Relaxed structures: ZnGaPS

In ZnGaPS, every Ga atom was replaced by Al or In. Each began in the structure of ZnGaPS, and the atoms and the lattice relaxed within its symmetry.

ZnGaPS (R3m), relaxed in r2SCAN (our DFT code):
{"group": "R3m", "cell": {"a": 3.834, "c": 18.832}, "sites": [["Ga", "3a", 0, 0, 0.4974], ["P", "3a", 0, 0, 0.1244], ["S", "3a", 0, 0, 0.622], ["Zn", "3a", 0, 0, 0.0002]]}

ZnGaPS (R3m), relaxed in LDA (GPAW):
{"group": "R3m", "cell": {"a": 3.797, "c": 18.605}, "sites": [["Ga", "3a", 0, 0, 0.4978], ["P", "3a", 0, 0, 0.1233], ["S", "3a", 0, 0, 0.6234], ["Zn", "3a", 0, 0, 0.9995]]}

ZnAlPS (R3m), relaxed in r2SCAN (our DFT code):
{"group": "R3m", "cell": {"a": 3.846, "c": 18.767}, "sites": [["Al", "3a", 0, 0, 0.5019], ["P", "3a", 0, 0, 0.8754], ["S", "3a", 0, 0, 0.379], ["Zn", "3a", 0, 0, 0.9997]]}

ZnInPS (R3m), relaxed in r2SCAN (our DFT code):
{"group": "R3m", "cell": {"a": 4.033, "c": 19.54}, "sites": [["In", "3a", 0, 0, 0.5026], ["P", "3a", 0, 0, 0.8807], ["S", "3a", 0, 0, 0.3724], ["Zn", "3a", 0, 0, 0.0003]]}

ZnInPS (R3m), relaxed in LDA (GPAW):
{"group": "R3m", "cell": {"a": 3.961, "c": 19.224}, "sites": [["In", "3a", 0, 0, 0.5022], ["P", "3a", 0, 0, 0.8813], ["S", "3a", 0, 0, 0.3717], ["Zn", "3a", 0, 0, 0.0009]]}

ZnInPS (R3m), held on the lattice of ZnGaPS, relaxed in r2SCAN (our DFT code):
{"group": "R3m", "cell": {"a": 3.834, "c": 18.832}, "sites": [["In", "3a", 0, 0, 0.5008], ["P", "3a", 0, 0, 0.8823], ["S", "3a", 0, 0, 0.3712], ["Zn", "3a", 0, 0, 0.0016]]}

ZnInPS (R3m), held on the lattice of ZnGaPS, relaxed in PBEsol (our DFT code):
{"group": "R3m", "cell": {"a": 3.819, "c": 18.743}, "sites": [["In", "3a", 0, 0, 0.4995], ["P", "3a", 0, 0, 0.1174], ["S", "3a", 0, 0, 0.6293], ["Zn", "3a", 0, 0, 0.9979]]}
